Relaxed structures: MnGa4

In MnGa4, one Ga atom in 32 was replaced by Ag or Pt. All runs used one cell of 40 atoms, in which the atoms and the lattice relaxed.

Ag substituting for Ga in MnGa4 (Im-3m), 1 in 32, spin-polarized, relaxed in PBEsol:
{"group": "R-3m", "cell": {"a": 15.537, "c": 9.681}, "sites": [["Ag", "3b", 0, 0, 0.5], ["Ga", "3a", 0, 0, 0], ["Ga", "9d", 0, 0.5, 0.5], ["Ga", "9e", 0, 0.5, 0], ["Ga", "18f", 0, 0.2521, 0], ["Ga", "18g", 0, 0.2493, 0.5], ["Ga", "18h", 0.0812, 0.1625, 0.6646], ["Ga", "18h", 0.0837, 0.1674, 0.1643], ["Mn", "6c", 0, 0, 0.236], ["Mn", "18h", 0.0012, 0.5006, 0.2508]]}

Ag substituting for Ga in MnGa4 (Im-3m), 1 in 32, spin-polarized, relaxed in r2SCAN:
{"group": "R-3m", "cell": {"a": 15.704, "c": 9.784}, "sites": [["Ag", "3a", 0, 0, 0], ["Ga", "3b", 0, 0, 0.5], ["Ga", "9d", 0, 0.5, 0.5], ["Ga", "9e", 0, 0.5, 0], ["Ga", "18f", 0, 0.2489, 0], ["Ga", "18g", 0, 0.2516, 0.5], ["Ga", "18h", 0.0813, 0.1626, 0.165], ["Ga", "18h", 0.0836, 0.1673, 0.664], ["Mn", "6c", 0, 0, 0.2639], ["Mn", "18h", 0.0012, 0.5006, 0.7508]]}

Pt substituting for Ga in MnGa4 (Im-3m), 1 in 32, spin-polarized, relaxed in PBEsol:
{"group": "R-3m", "cell": {"a": 15.519, "c": 9.68}, "sites": [["Ga", "3a", 0, 0, 0], ["Ga", "9d", 0, 0.5, 0.5], ["Ga", "9e", 0, 0.5, 0], ["Ga", "18f", 0, 0.2512, 0], ["Ga", "18g", 0, 0.2514, 0.5], ["Ga", "18h", 0.0794, 0.1588, 0.6524], ["Ga", "18h", 0.0832, 0.1664, 0.1646], ["Mn", "6c", 0, 0, 0.2363], ["Mn", "18h", 0.0004, 0.5002, 0.2505], ["Pt", "3b", 0, 0, 0.5]]}

Pt substituting for Ga in MnGa4 (Im-3m), 1 in 32, spin-polarized, relaxed in r2SCAN:
{"group": "R-3m", "cell": {"a": 15.707, "c": 9.762}, "sites": [["Ga", "3b", 0, 0, 0.5], ["Ga", "9d", 0, 0.5, 0.5], ["Ga", "9e", 0, 0.5, 0], ["Ga", "18f", 0, 0.2523, 0], ["Ga", "18g", 0, 0.2509, 0.5], ["Ga", "18h", 0.0794, 0.1588, 0.15], ["Ga", "18h", 0.083, 0.166, 0.6633], ["Mn", "6c", 0, 0, 0.2618], ["Mn", "18h", 0.0003, 0.5002, 0.7503], ["Pt", "3a", 0, 0, 0]]}
